Relaxed structures: InGe6Te8

Sheets with different numbers of (0001) layers were taken from layered InGe6Te8, stacked as in the bulk. Indices refer to the conventional cell of the ordered crystal (R-3). Each sheet stands free in vacuum, and its atoms and in-plane lattice relaxed.

InGe6Te8 (R-3), relaxed in rev-vdW-DF2 (Quantum ESPRESSO):
{"group": "R-3", "cell": {"a": 9.933, "c": 15.879}, "sites": [["Ge", "18f", 0.0083, 0.2432, 0.3669], ["In", "3a", 0, 0, 0], ["Te", "6c", 0, 0, 0.2766], ["Te", "18f", 0.0405, 0.7666, 0.1016]]}

A sheet of InGe6Te8 (R-3), 1 layer, relaxed in r2SCAN+rVV10 (VASP):
15
Lattice="9.638 0 0 -4.819 8.3468 0 0 0 16.2405" pbc="T T F"
Te -0.792 2.312 6.414
Te 3.213 6.504 6.414
Te -2.42 7.877 6.414
Te 4.819 2.782 6.98
Ge 1.249 3.597 7.849
Ge -2.328 5.467 7.849
Ge 1.079 7.63 7.849
In 0 0 8.12
Ge 3.74 0.717 8.391
Ge 7.147 2.88 8.391
Ge 3.57 4.75 8.391
Te 0 5.565 9.261
Te 7.239 0.47 9.827
Te 1.606 1.842 9.827
Te 5.611 6.035 9.827

A sheet of InGe6Te8 (R-3), 1 layer, relaxed in rev-vdW-DF2 (Quantum ESPRESSO):
15
Lattice="9.6909 0 0 -4.8455 8.3926 0 0 0 16.2405" pbc="T T F"
Te -0.817 2.319 6.4
Te 3.245 6.525 6.4
Te -2.428 7.941 6.4
Te 4.845 2.798 6.974
Ge 1.243 3.617 7.815
Ge -2.334 5.508 7.815
Ge 1.091 7.66 7.815
In 0 0 8.12
Ge 3.754 0.732 8.426
Ge 7.18 2.885 8.426
Ge 3.603 4.775 8.426
Te 0 5.595 9.267
Te 7.274 0.452 9.841
Te 1.6 1.867 9.841
Te 5.663 6.073 9.841

A sheet of InGe6Te8 (R-3), 2 layers, relaxed in r2SCAN+rVV10 (VASP):
30
Lattice="9.6685 0 0 -4.8343 8.3732 0 0 0 21.52" pbc="T T F"
Te -0.798 2.304 6.211
Te 3.238 6.53 6.211
Te -2.44 7.912 6.211
Te 4.834 2.791 6.756
Ge 1.238 3.598 7.616
Ge -2.337 5.502 7.616
Ge 1.099 7.647 7.616
In 0 0 7.919
Ge 3.766 0.716 8.191
Ge 7.165 2.904 8.191
Ge 3.571 4.753 8.191
Te 0 5.582 9.007
Te 7.243 0.441 9.615
Te 1.595 1.881 9.615
Te 5.666 6.052 9.615
Te -1.595 3.702 11.905
Te 2.426 5.142 11.905
Te -0.831 7.903 11.905
Te 0 0 12.513
Ge 6.097 0.829 13.329
Ge 2.503 2.678 13.329
Ge 5.902 4.866 13.329
In 0 5.582 13.601
Ge 2.337 0.08 13.904
Ge 8.43 1.984 13.904
Ge 3.735 6.309 13.904
Te 4.834 2.791 14.764
Te 0.798 3.278 15.309
Te -2.394 6.043 15.309
Te 1.596 7.425 15.309

A sheet of InGe6Te8 (R-3), 2 layers, relaxed in rev-vdW-DF2 (Quantum ESPRESSO):
30
Lattice="9.7479 0 0 -4.874 8.4419 0 0 0 21.52" pbc="T T F"
Te -0.837 2.326 6.275
Te 3.278 6.554 6.275
Te -2.441 8.004 6.275
Te 4.874 2.814 6.855
Ge 1.234 3.632 7.63
Ge -2.346 5.557 7.63
Ge 1.112 7.695 7.63
In 0 0 7.956
Ge 3.786 0.733 8.327
Ge 7.22 2.912 8.327
Ge 3.616 4.797 8.327
Te 0 5.628 9.068
Te 7.299 0.408 9.681
Te 1.577 1.917 9.681
Te 5.745 6.117 9.681
Te -1.577 3.711 11.839
Te 2.449 5.22 11.839
Te -0.871 7.952 11.839
Te 0 0 12.452
Ge 6.132 0.831 13.193
Ge 2.528 2.716 13.193
Ge 5.962 4.895 13.193
In 0 5.628 13.564
Ge 2.346 0.071 13.89
Ge 8.514 1.996 13.89
Ge 3.762 6.375 13.89
Te 4.874 2.814 14.665
Te 0.837 3.302 15.245
Te -2.433 6.066 15.245
Te 1.596 7.516 15.245
